Computed properties of VGeGa (Fdd2)

VGeGa was modelled from VGeSi (Fdd2; itself made from TiSi2 by substitution) by replacing Si by Ga.

We optimised the atoms and lattice with plane-wave PBEsol in Quantum ESPRESSO, keeping the symmetry. For comparison we relaxed it with the machine-learned potential SevenNet-l3i5.

Computing times, on virtual CPUs of a shared server
Method | k-points | One run
PBEsol (Quantum ESPRESSO) | 11×11×11 | 5.9 min on 16 CPUs
SevenNet-l3i5 | n/a | 1 s on 1 CPU
One run is the wall time to compute the 6-atom cell from scratch, at fixed geometry with those k-points, plus any analysis of its bands, orbitals and charges, which differs between methods.

The density of states is a broadened average over interpolated bands, and can be 20% or more from the value at the Fermi level itself.

The crystal is orthorhombic (Fdd2). Its primitive cell in extended XYZ format, in Å:
6
Lattice="0 4.2727 4.129 2.4334 0 4.129 2.4334 4.2727 0" pbc="T T T"
Ga 1.217 2.136 2.715
Ga 2.433 4.273 0.65
V 3.65 6.409 8.25
V 2.433 4.273 6.186
Ge 3.65 6.409 5.551
Ge 2.433 4.273 3.487

Property | Method and value
Formation energy (eV/atom) | PBEsol gives −0.251, SevenNet-l3i5 gives −0.221
Volume per atom (Å³) | PBEsol gives 14.31, SevenNet-l3i5 gives 14.72
Bulk modulus (GPa) | SevenNet-l3i5 gives 152
Density of states at E_F (states/eV per atom) | PBEsol gives 0.42

It has no band gap in PBEsol, and the states at the Fermi level are mainly V d.

At 0 K, SevenNet-l3i5 finds no imaginary vibration in a supercell of 48 atoms.